Relaxed structures: Zr4Nb3N7

In Zr4Nb3N7, every Nb atom was replaced by Hf, Ta or W. Each began in the structure of Zr4Nb3N7, and the atoms and the lattice relaxed within its symmetry.

Zr4Nb3N7 (C2/m), relaxed in r2SCAN (VASP):
{"group": "C2/m", "cell": {"a": 13.97, "b": 3.156, "c": 7.964, "beta": 112.67}, "sites": [["N", "2b", 0, 0.5, 0], ["N", "4i", 0.0753, 0, 0.7249], ["N", "4i", 0.1448, 0.5, 0.4261], ["N", "4i", 0.2096, 0, 0.15], ["Nb", "2d", 0, 0.5, 0.5], ["Nb", "4i", 0.159, 0.5, 0.9417], ["Zr", "4i", 0.0645, 0, 0.2166], ["Zr", "4i", 0.2073, 0, 0.6416]]}

Zr4Hf3N7 (C2/m), relaxed in PBEsol (VASP):
{"group": "C2/m", "cell": {"a": 13.952, "b": 3.199, "c": 7.853, "beta": 112.07}, "sites": [["Hf", "2d", 0, 0.5, 0.5], ["Hf", "4i", 0.1412, 0.5, 0.9282], ["N", "2b", 0, 0.5, 0], ["N", "4i", 0.0716, 0, 0.7132], ["N", "4i", 0.1398, 0.5, 0.4314], ["N", "4i", 0.2154, 0, 0.1343], ["Zr", "4i", 0.0731, 0, 0.2145], ["Zr", "4i", 0.2169, 0, 0.6429]]}

Zr4W3N7 (C2/m), unstable to distortion according to a learned potential, relaxed in r2SCAN (VASP):
{"group": "C2/m", "cell": {"a": 13.733, "b": 3.119, "c": 8.036, "beta": 112.38}, "sites": [["N", "2b", 0, 0.5, 0], ["N", "4i", 0.0783, 0, 0.7338], ["N", "4i", 0.1435, 0.5, 0.4221], ["N", "4i", 0.214, 0, 0.15], ["W", "2d", 0, 0.5, 0.5], ["W", "4i", 0.1652, 0.5, 0.9537], ["Zr", "4i", 0.0633, 0, 0.2193], ["Zr", "4i", 0.2024, 0, 0.6313]]}

Zr4W3N7 (C2/m), held on the lattice of Zr4Nb3N7, relaxed in PBEsol (VASP):
{"group": "C2/m", "cell": {"a": 13.837, "b": 3.151, "c": 7.818, "beta": 112.26}, "sites": [["N", "2b", 0, 0.5, 0], ["N", "4i", 0.0784, 0, 0.7287], ["N", "4i", 0.1428, 0.5, 0.4284], ["N", "4i", 0.2111, 0, 0.1441], ["W", "2d", 0, 0.5, 0.5], ["W", "4i", 0.1633, 0.5, 0.9489], ["Zr", "4i", 0.0631, 0, 0.221], ["Zr", "4i", 0.2086, 0, 0.6383]]}
